Relaxed structures: HfVGe

Films of HfVGe with (001) faces were cut to different thicknesses. Each has the bulk's composition, and bare surfaces. Indices refer to the conventional cell of the ordered crystal (I4/mmm). The in-plane lattice was held at the bulk's, and all atoms relaxed.

HfVGe (I4/mmm), relaxed in PBE (VASP):
{"group": "I4/mmm", "cell": {"a": 3.723, "c": 14.417}, "sites": [["Ge", "4e", 0, 0, 0.1281], ["Hf", "4e", 0, 0, 0.3232], ["V", "4c", 0, 0.5, 0]]}

The (001) surface of HfVGe (I4/mmm), 7.2 Å film, relaxed in PBE (VASP):
6
Lattice="3.723 0 0 0 3.723 0 0 0 18.1043" pbc="T T F"
Hf 0 0 6.798
Ge 1.862 1.862 7.139
V 1.862 0 9.052
V 0 1.862 9.052
Ge 1.862 1.862 10.966
Hf 0 0 11.306

The (001) surface of HfVGe (I4/mmm), 14.4 Å film, relaxed in PBE (VASP):
12
Lattice="3.723 0 0 0 3.723 0 0 0 25.3208" pbc="T T F"
Hf 0 0 6.815
Ge 1.862 1.862 7.186
V 1.862 0 9.073
V 0 1.862 9.073
Ge 1.862 1.862 10.927
Hf 0 0 11.576
Hf 1.862 1.862 13.745
Ge 0 0 14.394
V 1.862 0 16.248
V 0 1.862 16.248
Ge 0 0 18.135
Hf 1.862 1.862 18.506

The (001) surface of HfVGe (I4/mmm), 21.6 Å film, relaxed in PBE (VASP):
18
Lattice="3.723 0 0 0 3.723 0 0 0 32.5372" pbc="T T F"
Hf 0 0 6.819
Ge 1.862 1.862 7.196
V 1.862 0 9.076
V 0 1.862 9.076
Ge 1.862 1.862 10.928
Hf 0 0 11.595
Hf 1.862 1.862 13.738
Ge 0 0 14.419
V 1.862 0 16.269
V 0 1.862 16.269
Ge 0 0 18.118
Hf 1.862 1.862 18.799
Hf 0 0 20.942
Ge 1.862 1.862 21.609
V 1.862 0 23.461
V 0 1.862 23.461
Ge 1.862 1.862 25.341
Hf 0 0 25.718
